Cubic Mn4Ru8Sb3As from first principles

Mn4Ru8Sb3As was derived from MnRu2Sb (Fm-3m) by replacing 25% of the Sb by As in an ordered pattern.

Method
The geometry is from PBEsol (VASP, 500 eV cutoff) under symmetry constraints. Values from the machine-learned potential MACE-MPA-0 follow a separate relaxation.

Computing times, on virtual CPUs of a shared Intel Xeon server
Method | k-points | One run
PBEsol (VASP) | 5×5×5 | not given
MACE-MPA-0 | n/a | under 1 s on 1 CPU
PBEsol+DMFT (w2dynamics) | 6×6×6 | 13 min on 16 CPUs
One run is the wall time to compute the 16-atom cell from scratch, at fixed geometry with those k-points, plus any analysis of its bands, orbitals and charges, which differs between methods. DMFT's k-points and times are for primitive cells, which can have fewer atoms, and one run covers its bands and all the iterations of its loop.

The formation energy's elemental references include antiferromagnetic fcc Mn. The orbital moments come from the runs for the magnetic anisotropy, which add spin-orbit coupling to each method's collinear density on a finer k-mesh than the one listed (in the first method, 7×7×7), with the spins along a cube axis. The element is Mn. Such a moment is a mean over its atoms, is positive along an atom's spin, and counts only what lies near the atom, in a way that differs between programs. In tests, PBEsol's were about right for Ni, but 25 to 40% below the measured ones for Fe and Co. Bulk Mn4Ru8Sb3As was computed with parallel spins. At its relaxed geometry under PBEsol, one antiparallel start ends about 55 meV per magnetic atom higher, and no other order was tried.

Properties
Method | Formation energy (eV/atom) | Spin moment per atom (μB) | Volume per atom (Å³) | Orbital moment of the most magnetic element (μB)
PBEsol | −0.079 | 1.00 | 14.26 | 0.035
MACE-MPA-0 | −0.139 | n/a | 14.78 | n/a

It has no band gap in PBEsol, and the states at the Fermi level are mainly Ru d and Mn d. Dynamical mean-field theory (PBEsol+DMFT in w2dynamics; U = 6 eV and J = 0.76 eV on Mn d; U = 4.7 eV and J = 0.62 eV on Ru d; a static U of 2 eV on As p and 2 eV on Sb p) describes the paramagnet at 600 K. Such results depend on U and J, and some true Mott insulators stay metals. The paramagnet is a bad metal, in which d electrons of Mn scatter too strongly to form quasiparticles, so it has no mass enhancement. It has unscreened d moments of up to 3.7 μB.

Stability
At 0 K, MACE-MPA-0 finds no imaginary vibration at the zone centre. Its PBEsol energy of mixing from MnRu2Sb and MnRu2As in the Fm-3m structure is +5 meV/atom.

Structure
The crystal is cubic (Pm-3m). Its primitive cell in extended XYZ format, in Å:
16
Lattice="0 6.1109 0 0 0 6.1109 6.1109 0 0" pbc="T T T"
Mn 0 0 0
Mn 3.055 0 3.055
Mn 3.055 3.055 0
Mn 0 3.055 3.055
Ru 1.571 1.571 1.571
Ru 4.54 1.571 4.54
Ru 4.54 4.54 1.571
Ru 1.571 4.54 4.54
Ru 4.54 4.54 4.54
Ru 1.571 4.54 1.571
Ru 1.571 1.571 4.54
Ru 4.54 1.571 1.571
As 3.055 3.055 3.055
Sb 0 3.055 0
Sb 0 0 3.055
Sb 3.055 0 0